Relaxed structures: MoReS2Te2

One point defect at a time was put into MoReS2Te2: S-on-Mo antisite; Te vacancy (next to 1 Mo and 2 Re); Re interstitial. The perfect cell has 24 atoms. Its lattice was held, and the atoms relaxed.

A neutral S-on-Mo antisite in MoReS2Te2 (Imm2), 24-atom cell, relaxed in r2SCAN:
24
Lattice="0 -7.0274 0 -7.3497 0 0 0 0 -10.3074" pbc="T T T"
Re -7.2 -5.664 -9.217
Re -7.2 -1.364 -9.217
S -1.686 0 -9.105
Te -5.468 -3.514 -8.959
Te -1.67 -3.514 -8.962
S -5.341 0 -8.9
S -3.662 -5.364 -6.462
Te -7.326 -5.252 -6.481
Te -7.326 -1.776 -6.481
S -3.662 -1.663 -6.462
Mo -5.056 -3.514 -6.119
Mo -2.269 -3.514 -6.124
Re -3.699 -4.885 -4.157
Re -3.699 -2.142 -4.157
Te -1.933 0 -4.002
S -5.569 -3.514 -3.83
S -1.829 -3.514 -3.825
Te -5.461 0 -3.783
S -2.065 0 -1.504
Te -3.767 -5.136 -1.357
Te -3.767 -1.891 -1.357
S -0.027 -5.337 -1.173
S -0.027 -1.69 -1.173
Mo -5.838 0 -0.884

A neutral S-on-Mo antisite in MoReS2Te2 (Imm2), 24-atom cell, relaxed in PBEsol:
24
Lattice="0 -6.9641 0 -7.2316 0 0 0 0 -10.1592" pbc="T T T"
Re -7.087 -5.61 -9.08
Re -7.087 -1.355 -9.08
S -1.707 0 -9.034
Te -5.374 -3.482 -8.841
Te -1.659 -3.482 -8.841
S -5.228 0 -8.747
S -3.6 -5.334 -6.386
Te -7.211 -5.213 -6.371
Te -7.211 -1.752 -6.371
S -3.6 -1.63 -6.386
Mo -4.984 -3.482 -6.036
Mo -2.216 -3.482 -6.046
Re -3.624 -4.847 -4.09
Re -3.624 -2.117 -4.09
Te -1.862 0 -3.963
S -1.758 -3.482 -3.752
S -5.491 -3.482 -3.749
Te -5.372 0 -3.727
S -1.981 0 -1.432
Te -3.717 -5.08 -1.32
Te -3.717 -1.884 -1.32
S -0.091 -5.331 -1.186
S -0.091 -1.633 -1.186
Mo -5.718 0 -0.877

A neutral Te vacancy (next to 1 Mo and 2 Re) in MoReS2Te2 (Imm2), 24-atom cell, relaxed in r2SCAN:
23
Lattice="0 -7.0274 0 -7.3497 0 0 0 0 -10.3074" pbc="T T T"
Re -0.08 -5.669 -9.327
Re -0.08 -1.359 -9.327
Te -1.755 -3.514 -8.976
S -5.558 0 -8.966
S -1.894 0 -9.011
Te -7.291 -5.2 -6.612
Te -7.291 -1.827 -6.612
S -3.663 -5.364 -6.432
S -3.663 -1.663 -6.432
Mo -5.05 -3.514 -6.066
Mo -2.263 -3.514 -6.127
Re -3.644 -4.89 -4.129
Re -3.644 -2.137 -4.129
S -5.506 -3.514 -3.807
S -1.774 -3.514 -3.835
Te -5.423 0 -3.801
Te -1.855 0 -3.837
Te -3.7 -5.272 -1.358
Te -3.7 -1.755 -1.358
S -0.018 -5.157 -1.291
S -0.018 -1.871 -1.291
Mo -5.993 0 -0.961
Mo -1.425 0 -1.02

A neutral Te vacancy (next to 1 Mo and 2 Re) in MoReS2Te2 (Imm2), 24-atom cell, relaxed in PBEsol:
23
Lattice="0 -6.9641 0 -7.2316 0 0 0 0 -10.1592" pbc="T T T"
Re -0.058 -5.606 -9.181
Re -0.058 -1.359 -9.181
Te -1.735 -3.482 -8.855
S -1.87 0 -8.859
S -5.429 0 -8.804
Te -7.199 -5.167 -6.484
Te -7.199 -1.797 -6.484
S -3.624 -5.333 -6.369
S -3.624 -1.631 -6.369
Mo -2.232 -3.482 -6.056
Mo -5.005 -3.482 -6.005
Re -3.594 -4.851 -4.076
Re -3.594 -2.113 -4.076
S -1.727 -3.482 -3.772
Te -5.355 0 -3.751
Te -1.816 0 -3.794
S -5.456 -3.482 -3.746
Te -3.623 -5.224 -1.332
S -7.229 -5.094 -1.287
S -7.229 -1.87 -1.287
Te -3.623 -1.74 -1.332
Mo -1.396 0 -1.007
Mo -5.862 0 -0.946

A neutral Re interstitial in MoReS2Te2 (Imm2), 24-atom cell, relaxed in r2SCAN:
25
Lattice="0 -7.0274 0 -7.3497 0 0 0 0 -10.3074" pbc="T T T"
Re -0.286 -5.476 -9.553
Re -7.321 -1.219 -9.274
S -4.991 -0.537 -9.176
S -1.941 -6.969 -9.069
Te -5.427 -3.568 -9.021
Te -1.815 -3.339 -9
Re -5.93 -5.902 -7.972
Te -0.024 -1.786 -6.55
S -3.752 -5.41 -6.493
S -3.761 -1.672 -6.48
Mo -2.354 -3.528 -6.184
Mo -5.164 -3.538 -6.138
Te -0.071 -5.188 -5.976
Re -3.726 -4.912 -4.184
Re -3.701 -2.156 -4.205
S -1.865 -3.52 -3.881
Te -5.479 -0.024 -3.856
Te -1.935 -0.022 -3.913
S -5.551 -3.485 -3.82
S -0.012 -5.163 -1.518
Te -3.651 -1.746 -1.478
Te -3.686 -5.276 -1.437
S -7.285 -1.853 -1.231
Mo -1.401 -0.022 -1.085
Mo -5.929 -6.988 -1.01

A neutral Re interstitial in MoReS2Te2 (Imm2), 24-atom cell, relaxed in PBEsol:
25
Lattice="0 -6.9641 0 -7.2316 0 0 0 0 -10.1592" pbc="T T T"
Re -0.239 -5.374 -9.39
Re -7.221 -1.126 -9.101
S -4.842 -0.637 -9.044
S -1.951 -6.83 -8.916
Te -5.345 -3.592 -8.932
Te -1.808 -3.257 -8.89
Re -5.698 -5.924 -7.83
S -3.699 -5.395 -6.434
Te -0.049 -1.773 -6.428
S -3.737 -1.651 -6.419
Mo -5.115 -3.527 -6.069
Mo -2.326 -3.502 -6.131
Te -0.105 -5.187 -5.941
Re -3.656 -2.144 -4.153
Re -3.676 -4.88 -4.128
S -5.508 -3.467 -3.756
S -1.812 -3.5 -3.833
Te -5.424 -0.029 -3.797
Te -1.903 -0.027 -3.85
S -7.227 -5.085 -1.497
Te -3.614 -5.202 -1.397
Te -3.586 -1.727 -1.447
S -7.164 -1.828 -1.175
Mo -1.385 -6.95 -1.059
Mo -5.8 -6.905 -0.979
